Relaxed structures: Cu2ZnSnS4

In Cu2ZnSnS4, one Sn atom in 5 was replaced by Ti or W. All runs used one cell of 40 atoms, in which the atoms and the lattice relaxed.

Cu2ZnSnS4 (I-42m), relaxed in vdW-DF3-opt1 (Quantum ESPRESSO):
{"group": "I-42m", "cell": {"a": 5.395, "c": 10.807}, "sites": [["Cu", "4d", 0, 0.5, 0.25], ["S", "8i", 0.2404, 0.2404, 0.8653], ["Sn", "2b", 0, 0, 0.5], ["Zn", "2a", 0, 0, 0]]}

Ti substituting for Sn in Cu2ZnSnS4 (I-42m), 1 in 5, relaxed in HSE06 (our DFT code):
{"group": "I-4", "cell": {"a": 12.124, "c": 10.884}, "sites": [["Cu", "2c", 0, 0.5, 0.25], ["Cu", "2d", 0, 0.5, 0.75], ["Cu", "8g", 0.0984, 0.8016, 0.7464], ["Cu", "8g", 0.0999, 0.8025, 0.2538], ["S", "8g", 0.0472, 0.6508, 0.3704], ["S", "8g", 0.0485, 0.1461, 0.6217], ["S", "8g", 0.0487, 0.1467, 0.1312], ["S", "8g", 0.054, 0.65, 0.8684], ["S", "8g", 0.248, 0.7486, 0.1314], ["Sn", "8g", 0.0989, 0.2995, 0.9997], ["Ti", "2b", 0, 0, 0.5], ["Zn", "2a", 0, 0, 0], ["Zn", "8g", 0.1007, 0.2989, 0.5]]}

Ti substituting for Sn in Cu2ZnSnS4 (I-42m), 1 in 5, relaxed in PBEsol (our DFT code):
{"group": "I-4", "cell": {"a": 11.984, "c": 10.683}, "sites": [["Cu", "2c", 0, 0.5, 0.25], ["Cu", "2d", 0, 0.5, 0.75], ["Cu", "8g", 0.0985, 0.8018, 0.7454], ["Cu", "8g", 0.0998, 0.8025, 0.2546], ["S", "8g", 0.0442, 0.6516, 0.3665], ["S", "8g", 0.0478, 0.1439, 0.136], ["S", "8g", 0.0492, 0.1481, 0.625], ["S", "8g", 0.0565, 0.6496, 0.8632], ["S", "8g", 0.2461, 0.2534, 0.3641], ["Sn", "8g", 0.0987, 0.2994, 0.9997], ["Ti", "2b", 0, 0, 0.5], ["Zn", "2a", 0, 0, 0], ["Zn", "8g", 0.1011, 0.299, 0.5009]]}

Ti substituting for Sn in Cu2ZnSnS4 (I-42m), 1 in 5, relaxed in r2SCAN (our DFT code):
{"group": "I-4", "cell": {"a": 12.06, "c": 10.785}, "sites": [["Cu", "2c", 0, 0.5, 0.25], ["Cu", "2d", 0, 0.5, 0.75], ["Cu", "8g", 0.0982, 0.8017, 0.7457], ["Cu", "8g", 0.1, 0.8027, 0.2543], ["S", "8g", 0.0453, 0.6512, 0.3681], ["S", "8g", 0.0482, 0.145, 0.1339], ["S", "8g", 0.0491, 0.1478, 0.6242], ["S", "8g", 0.0555, 0.6497, 0.8654], ["S", "8g", 0.247, 0.2528, 0.366], ["Sn", "8g", 0.0989, 0.2995, 0.9997], ["Ti", "2b", 0, 0, 0.5], ["Zn", "2a", 0, 0, 0], ["Zn", "8g", 0.1008, 0.2988, 0.5008]]}

Ti substituting for Sn in Cu2ZnSnS4 (I-42m), 1 in 5, relaxed in vdW-DF3-opt1 (Quantum ESPRESSO):
{"group": "I-4", "cell": {"a": 12.031, "c": 10.732}, "sites": [["Cu", "2c", 0, 0.5, 0.25], ["Cu", "2d", 0, 0.5, 0.75], ["Cu", "8g", 0.0985, 0.8019, 0.7452], ["Cu", "8g", 0.0997, 0.8025, 0.2548], ["S", "8g", 0.044, 0.6516, 0.3667], ["S", "8g", 0.0478, 0.1438, 0.1358], ["S", "8g", 0.0491, 0.1479, 0.6244], ["S", "8g", 0.0567, 0.6496, 0.8632], ["S", "8g", 0.2461, 0.2535, 0.3642], ["Sn", "8g", 0.0987, 0.2994, 0.9997], ["Ti", "2b", 0, 0, 0.5], ["Zn", "2a", 0, 0, 0], ["Zn", "8g", 0.1012, 0.2991, 0.5009]]}

W substituting for Sn in Cu2ZnSnS4 (I-42m), 1 in 5, spin-polarized, relaxed in HSE06 (our DFT code):
{"group": "I-4", "cell": {"a": 12.13, "c": 10.894}, "sites": [["Cu", "2c", 0, 0.5, 0.25], ["Cu", "2d", 0, 0.5, 0.75], ["Cu", "8g", 0.0985, 0.8011, 0.7472], ["Cu", "8g", 0.1002, 0.8018, 0.2528], ["S", "8g", 0.0471, 0.6508, 0.3704], ["S", "8g", 0.0488, 0.1468, 0.131], ["S", "8g", 0.0489, 0.1466, 0.6239], ["S", "8g", 0.0538, 0.6498, 0.8685], ["S", "8g", 0.248, 0.2517, 0.3689], ["Sn", "8g", 0.0992, 0.2996, 0.9997], ["W", "2b", 0, 0, 0.5], ["Zn", "2a", 0, 0, 0], ["Zn", "8g", 0.1004, 0.299, 0.5007]]}

W substituting for Sn in Cu2ZnSnS4 (I-42m), 1 in 5, spin-polarized, relaxed in PBEsol (our DFT code):
{"group": "I-4", "cell": {"a": 11.987, "c": 10.69}, "sites": [["Cu", "2c", 0, 0.5, 0.25], ["Cu", "2d", 0, 0.5, 0.75], ["Cu", "8g", 0.0978, 0.8019, 0.7462], ["Cu", "8g", 0.1005, 0.8015, 0.2532], ["S", "8g", 0.0439, 0.6518, 0.3664], ["S", "8g", 0.0476, 0.1439, 0.1359], ["S", "8g", 0.0495, 0.1468, 0.6261], ["S", "8g", 0.0566, 0.6495, 0.863], ["S", "8g", 0.2455, 0.2524, 0.3642], ["Sn", "8g", 0.0988, 0.2995, 0.9999], ["W", "2b", 0, 0, 0.5], ["Zn", "2a", 0, 0, 0], ["Zn", "8g", 0.101, 0.2991, 0.5013]]}

W substituting for Sn in Cu2ZnSnS4 (I-42m), 1 in 5, spin-polarized, relaxed in r2SCAN (our DFT code):
{"group": "I-4", "cell": {"a": 12.058, "c": 10.792}, "sites": [["Cu", "2c", 0, 0.5, 0.25], ["Cu", "2d", 0, 0.5, 0.75], ["Cu", "8g", 0.0981, 0.8014, 0.7466], ["Cu", "8g", 0.1005, 0.8019, 0.2532], ["S", "8g", 0.0453, 0.6514, 0.3681], ["S", "8g", 0.0482, 0.1451, 0.1338], ["S", "8g", 0.0493, 0.1474, 0.6257], ["S", "8g", 0.0554, 0.6495, 0.8655], ["S", "8g", 0.2465, 0.2523, 0.3663], ["Sn", "8g", 0.0991, 0.2996, 0.9998], ["W", "2b", 0, 0, 0.5], ["Zn", "2a", 0, 0, 0], ["Zn", "8g", 0.1005, 0.2988, 0.5012]]}
